Monoclinic Tl2ZrCl4I2 from first principles

This crystal was modelled from Tl2ZrCl4Br2 (C2/m) by replacing Br by I.

Structure relaxed by r2SCAN in our DFT code. Also run on that structure: the hybrid HSE06 (our DFT code). Relaxed separately: PBEsol (our DFT code).

Computing times, on virtual CPUs of a shared AMD EPYC server
Method | k-points | One run
r2SCAN (our DFT code) | 5×5×5 | 78 s on 1 CPU
PBEsol (our DFT code) | 5×5×5 | 50 s on 1 CPU
rSCAN (VASP) | 5×5×5 | not given
HSE06 (our DFT code) | 3×3×3 | 38 s on 2 CPUs
One run is the wall time to compute the 9-atom cell from scratch, at fixed geometry with those k-points, plus any analysis of its bands, orbitals and charges, which differs between methods.

Spin-orbit coupling is left out of the properties listed below, though the crystal holds I and Tl. The formation energy's elemental references include the I2 molecule.

Band gap (eV): r2SCAN gives 2.76, HSE06 gives 3.35, PBEsol gives 2.26
Formation energy (eV/atom): r2SCAN gives −1.557, PBEsol gives −1.358
Volume per atom (Å³): r2SCAN gives 33.46, PBEsol gives 31.55
Bulk modulus (GPa): PBEsol gives 13
Harmonic-mean electron mass (m_e): r2SCAN gives 1.754, PBEsol gives 1.509
Harmonic-mean hole mass (m_e): r2SCAN gives 0.81, PBEsol gives 0.64

In r2SCAN the gap is indirect; the valence edge is mainly I p; the conduction edge is mainly Zr d.

At 0 K, r2SCAN finds no imaginary vibration at the zone centre, though the machine-learned potential PET-OMAD-S finds it unstable, with imaginary vibration at the zone centre (down to 40i cm⁻¹).

data_Tl2ZrCl4I2
_symmetry_space_group_name_H-M 'C2/m'
_symmetry_Int_Tables_number 12
_cell_length_a 13.427
_cell_length_b 7.218
_cell_length_c 7.404
_cell_angle_alpha 90
_cell_angle_beta 122.94
_cell_angle_gamma 90
loop_
_atom_site_label
_atom_site_fract_x
_atom_site_fract_y
_atom_site_fract_z
Cl1 0.4672 0.26 0.1984
I1 0.2529 0 0.3244
Zr1 0 0 0
Tl1 0.7481 0 0.1928

Zr has 4 Cl at 2.46 and 2 I at 2.90 Å; Tl has 4 Cl at 3.34 to 3.39 and 4 I at 3.58 to 3.82 Å.